Relaxed structures: ZrTiSe4

Sheets with different numbers of (100) layers were taken from layered ZrTiSe4, stacked as in the bulk. Each sheet stands free in vacuum, and its atoms and in-plane lattice relaxed.

A sheet of ZrTiSe4 (P2/m), 4 layers, relaxed in PBE+D3(BJ):
24
Lattice="3.6136 0 0 0 6.257 0 0 0 33.9745" pbc="T T F"
Se 0 4.247 6.431
Se 1.807 0.956 6.485
Zr 1.807 3.119 8.032
Ti 0 6.255 8.06
Se 0 2.006 9.647
Se 1.807 5.276 9.595
Se 0 4.234 12.407
Se 1.807 0.954 12.46
Zr 1.807 3.113 14.011
Ti 0 6.243 14.013
Se 0 1.995 15.616
Se 1.807 5.274 15.561
Se 1.807 0.946 18.413
Se 0 4.225 18.358
Zr 1.807 3.106 19.964
Ti 0 6.234 19.961
Se 1.807 5.266 21.514
Se 0 1.986 21.568
Se 0 4.213 24.328
Se 1.807 0.943 24.38
Zr 1.807 3.101 25.942
Ti 0 6.222 25.915
Se 0 1.973 27.544
Se 1.807 5.263 27.49
